Relaxed structures: La3Ir8In

In La3Ir8In, one In atom in 4 was replaced by Ga, Ge or Sn. All runs used one cell of 48 atoms, in which the atoms and the lattice relaxed.

La3Ir8In (R3m), relaxed in r2SCAN:
{"group": "R3m", "cell": {"a": 5.407, "c": 26.512}, "sites": [["In", "3a", 0, 0, 0.3714], ["Ir", "3a", 0, 0, 0.1857], ["Ir", "3a", 0, 0, 0.6859], ["Ir", "9b", 0.0029, 0.5015, 0.9368], ["Ir", "9b", 0.1673, 0.3346, 0.7674], ["La", "3a", 0, 0, 0], ["La", "3a", 0, 0, 0.4948], ["La", "3a", 0, 0, 0.873]]}

La3Ir8In (R3m), relaxed in PBEsol:
{"group": "R3m", "cell": {"a": 5.366, "c": 26.318}, "sites": [["In", "3a", 0, 0, 0.372], ["Ir", "3a", 0, 0, 0.1855], ["Ir", "3a", 0, 0, 0.6857], ["Ir", "9b", 0.0025, 0.5013, 0.9366], ["Ir", "9b", 0.1672, 0.3344, 0.7675], ["La", "3a", 0, 0, 0.4955], ["La", "3a", 0, 0, 0.8729], ["La", "3a", 0, 0, 0.9996]]}

La3Ir8In (R3m), relaxed in HSE06:
{"group": "R3m", "cell": {"a": 5.384, "c": 26.423}, "sites": [["In", "3a", 0, 0, 0.3716], ["Ir", "3a", 0, 0, 0.1857], ["Ir", "3a", 0, 0, 0.686], ["Ir", "9b", 0.0034, 0.5017, 0.9368], ["Ir", "9b", 0.1676, 0.3353, 0.7673], ["La", "3a", 0, 0, 0.4948], ["La", "3a", 0, 0, 0.8729], ["La", "3a", 0, 0, 0.9999]]}

Ga substituting for In in La3Ir8In (R3m), 1 in 4, relaxed in r2SCAN:
{"group": "R3m", "cell": {"a": 10.872, "c": 26.26}, "sites": [["Ga", "3a", 0, 0, 0.8436], ["In", "9b", 0.1689, 0.3379, 0.2038], ["Ir", "3a", 0, 0, 0.1892], ["Ir", "3a", 0, 0, 0.6784], ["Ir", "9b", 0.0022, 0.5011, 0.6896], ["Ir", "9b", 0.0823, 0.1646, 0.1052], ["Ir", "9b", 0.0855, 0.171, 0.596], ["Ir", "9b", 0.1664, 0.0832, 0.7624], ["Ir", "9b", 0.1674, 0.0837, 0.2695], ["Ir", "9b", 0.1874, 0.3748, 0.5205], ["Ir", "18c", 0.001, 0.2502, 0.4409], ["Ir", "18c", 0.0019, 0.2631, 0.9377], ["La", "3a", 0, 0, 0.3747], ["La", "3a", 0, 0, 0.4993], ["La", "3a", 0, 0, 0.9804], ["La", "9b", 0.0014, 0.5007, 0.5024], ["La", "9b", 0.1672, 0.3344, 0.3286], ["La", "9b", 0.1707, 0.3415, 0.7074]]}

Ga substituting for In in La3Ir8In (R3m), 1 in 4, relaxed in PBEsol:
{"group": "R3m", "cell": {"a": 10.768, "c": 26.12}, "sites": [["Ga", "3a", 0, 0, 0.8491], ["In", "9b", 0.1681, 0.3363, 0.2047], ["Ir", "3a", 0, 0, 0.188], ["Ir", "3a", 0, 0, 0.6792], ["Ir", "9b", 0.001, 0.5005, 0.6888], ["Ir", "9b", 0.0826, 0.1652, 0.1043], ["Ir", "9b", 0.0848, 0.1696, 0.5966], ["Ir", "9b", 0.1657, 0.0828, 0.7636], ["Ir", "9b", 0.1671, 0.0836, 0.2691], ["Ir", "9b", 0.1852, 0.3704, 0.52], ["Ir", "18c", 0.0005, 0.2495, 0.4403], ["Ir", "18c", 0.0015, 0.2598, 0.937], ["La", "3a", 0, 0, 0.3745], ["La", "3a", 0, 0, 0.499], ["La", "3a", 0, 0, 0.9861], ["La", "9b", 0.0008, 0.5004, 0.5014], ["La", "9b", 0.1669, 0.3339, 0.3291], ["La", "9b", 0.1695, 0.339, 0.707]]}

Ga substituting for In in La3Ir8In (R3m), 1 in 4, relaxed in HSE06:
{"group": "R3m", "cell": {"a": 10.828, "c": 26.156}, "sites": [["Ga", "3a", 0, 0, 0.8448], ["In", "9b", 0.1695, 0.3391, 0.2041], ["Ir", "3a", 0, 0, 0.1893], ["Ir", "3a", 0, 0, 0.6784], ["Ir", "9b", 0.0025, 0.5012, 0.6898], ["Ir", "9b", 0.0818, 0.1637, 0.1049], ["Ir", "9b", 0.0858, 0.1716, 0.5953], ["Ir", "9b", 0.1656, 0.0828, 0.7626], ["Ir", "9b", 0.1679, 0.084, 0.2691], ["Ir", "9b", 0.1871, 0.3741, 0.5207], ["Ir", "18c", 0.0009, 0.2498, 0.4409], ["Ir", "18c", 0.0024, 0.2637, 0.938], ["La", "3a", 0, 0, 0.3742], ["La", "3a", 0, 0, 0.499], ["La", "3a", 0, 0, 0.9806], ["La", "9b", 0.0017, 0.5009, 0.5023], ["La", "9b", 0.1678, 0.3356, 0.3286], ["La", "9b", 0.1702, 0.3405, 0.7074]]}

Ge substituting for In in La3Ir8In (R3m), 1 in 4, relaxed in r2SCAN:
{"group": "R3m", "cell": {"a": 10.881, "c": 26.258}, "sites": [["Ge", "3a", 0, 0, 0.8404], ["In", "9b", 0.1698, 0.3396, 0.2036], ["Ir", "3a", 0, 0, 0.1899], ["Ir", "3a", 0, 0, 0.6786], ["Ir", "9b", 0.0034, 0.5017, 0.6899], ["Ir", "9b", 0.082, 0.164, 0.1054], ["Ir", "9b", 0.0854, 0.1707, 0.5954], ["Ir", "9b", 0.1671, 0.0836, 0.7625], ["Ir", "9b", 0.1671, 0.0836, 0.2699], ["Ir", "9b", 0.1879, 0.3758, 0.521], ["Ir", "18c", 0.0011, 0.2501, 0.4409], ["Ir", "18c", 0.0023, 0.2646, 0.9381], ["La", "3a", 0, 0, 0.3748], ["La", "3a", 0, 0, 0.4989], ["La", "3a", 0, 0, 0.9776], ["La", "9b", 0.0006, 0.5003, 0.5028], ["La", "9b", 0.1675, 0.335, 0.3284], ["La", "9b", 0.1708, 0.3417, 0.7075]]}

Ge substituting for In in La3Ir8In (R3m), 1 in 4, relaxed in PBEsol:
{"group": "R3m", "cell": {"a": 10.778, "c": 26.11}, "sites": [["Ge", "3a", 0, 0, 0.3443], ["In", "9b", 0.1688, 0.3376, 0.7046], ["Ir", "3a", 0, 0, 0.179], ["Ir", "3a", 0, 0, 0.6885], ["Ir", "9b", 0.0017, 0.5009, 0.1892], ["Ir", "9b", 0.0824, 0.1648, 0.6045], ["Ir", "9b", 0.0848, 0.1697, 0.0961], ["Ir", "9b", 0.1668, 0.0834, 0.2631], ["Ir", "9b", 0.167, 0.0835, 0.7694], ["Ir", "9b", 0.1863, 0.3726, 0.0204], ["Ir", "18c", 0.0005, 0.2496, 0.9405], ["Ir", "18c", 0.0018, 0.2613, 0.4376], ["La", "3a", 0, 0, 0.4843], ["La", "3a", 0, 0, 0.8748], ["La", "3a", 0, 0, 0.9987], ["La", "9b", 0.0001, 0.5, 0.0018], ["La", "9b", 0.167, 0.3339, 0.8289], ["La", "9b", 0.1696, 0.3392, 0.2072]]}

Ge substituting for In in La3Ir8In (R3m), 1 in 4, relaxed in HSE06:
{"group": "R3m", "cell": {"a": 10.837, "c": 26.15}, "sites": [["Ge", "3a", 0, 0, 0.8415], ["In", "9b", 0.171, 0.3419, 0.2038], ["Ir", "3a", 0, 0, 0.1902], ["Ir", "3a", 0, 0, 0.6784], ["Ir", "9b", 0.0035, 0.5017, 0.6904], ["Ir", "9b", 0.0813, 0.1627, 0.105], ["Ir", "9b", 0.0857, 0.1715, 0.5939], ["Ir", "9b", 0.1658, 0.0829, 0.7627], ["Ir", "9b", 0.1675, 0.0837, 0.2697], ["Ir", "9b", 0.1889, 0.3777, 0.5214], ["Ir", "18c", 0.0012, 0.2499, 0.441], ["Ir", "18c", 0.0033, 0.2655, 0.9386], ["La", "3a", 0, 0, 0.374], ["La", "3a", 0, 0, 0.498], ["La", "3a", 0, 0, 0.9777], ["La", "9b", 0.0009, 0.5004, 0.5027], ["La", "9b", 0.1689, 0.3379, 0.3281], ["La", "9b", 0.1701, 0.3402, 0.7075]]}

Sn substituting for In in La3Ir8In (R3m), 1 in 4, relaxed in r2SCAN:
{"group": "R3m", "cell": {"a": 10.863, "c": 26.366}, "sites": [["In", "9b", 0.1694, 0.3387, 0.2042], ["Ir", "3a", 0, 0, 0.1882], ["Ir", "3a", 0, 0, 0.68], ["Ir", "9b", 0.0021, 0.501, 0.6886], ["Ir", "9b", 0.0827, 0.1653, 0.104], ["Ir", "9b", 0.0846, 0.1692, 0.5967], ["Ir", "9b", 0.1663, 0.0832, 0.7639], ["Ir", "9b", 0.1675, 0.0838, 0.2687], ["Ir", "9b", 0.1818, 0.3637, 0.5201], ["Ir", "18c", 0.0001, 0.249, 0.4399], ["Ir", "18c", 0.0017, 0.2607, 0.937], ["La", "3a", 0, 0, 0.374], ["La", "3a", 0, 0, 0.4991], ["La", "3a", 0, 0, 0.9878], ["La", "9b", 0.1671, 0.3341, 0.3282], ["La", "9b", 0.1687, 0.3373, 0.8345], ["La", "9b", 0.1687, 0.3374, 0.7069], ["Sn", "3a", 0, 0, 0.8552]]}

Sn substituting for In in La3Ir8In (R3m), 1 in 4, relaxed in PBEsol:
{"group": "R3m", "cell": {"a": 10.737, "c": 26.315}, "sites": [["In", "9b", 0.1668, 0.3335, 0.2054], ["Ir", "3a", 0, 0, 0.1856], ["Ir", "3a", 0, 0, 0.6862], ["Ir", "9b", 0.0005, 0.5002, 0.6853], ["Ir", "9b", 0.0043, 0.5022, 0.1858], ["Ir", "9b", 0.0828, 0.1656, 0.6012], ["Ir", "9b", 0.084, 0.168, 0.1031], ["Ir", "9b", 0.166, 0.083, 0.77], ["Ir", "9b", 0.1672, 0.0836, 0.2673], ["Ir", "18c", 0.0002, 0.251, 0.9343], ["Ir", "18c", 0.0835, 0.4154, 0.1032], ["La", "3a", 0, 0, 0.3729], ["La", "3a", 0, 0, 0.4995], ["La", "3a", 0, 0, 0.9949], ["La", "9b", 0.0001, 0.5, 0.3729], ["La", "9b", 0.0001, 0.5, 0.9956], ["La", "9b", 0.1668, 0.3336, 0.833], ["Sn", "3a", 0, 0, 0.871]]}

Sn substituting for In in La3Ir8In (R3m), 1 in 4, relaxed in HSE06:
{"group": "R3m", "cell": {"a": 10.812, "c": 26.275}, "sites": [["In", "9b", 0.1695, 0.339, 0.2045], ["Ir", "3a", 0, 0, 0.1883], ["Ir", "3a", 0, 0, 0.68], ["Ir", "9b", 0.0023, 0.5012, 0.6889], ["Ir", "9b", 0.0822, 0.1644, 0.1035], ["Ir", "9b", 0.0846, 0.1692, 0.5961], ["Ir", "9b", 0.165, 0.0825, 0.7642], ["Ir", "9b", 0.168, 0.084, 0.2684], ["Ir", "9b", 0.1822, 0.3643, 0.5203], ["Ir", "18c", 0.0024, 0.2612, 0.9371], ["Ir", "18c", 0.0851, 0.4184, 0.1066], ["La", "3a", 0, 0, 0.3736], ["La", "3a", 0, 0, 0.4989], ["La", "3a", 0, 0, 0.9885], ["La", "9b", 0.1678, 0.3355, 0.3282], ["La", "9b", 0.1681, 0.3362, 0.7067], ["La", "9b", 0.1683, 0.3365, 0.8342], ["Sn", "3a", 0, 0, 0.8571]]}
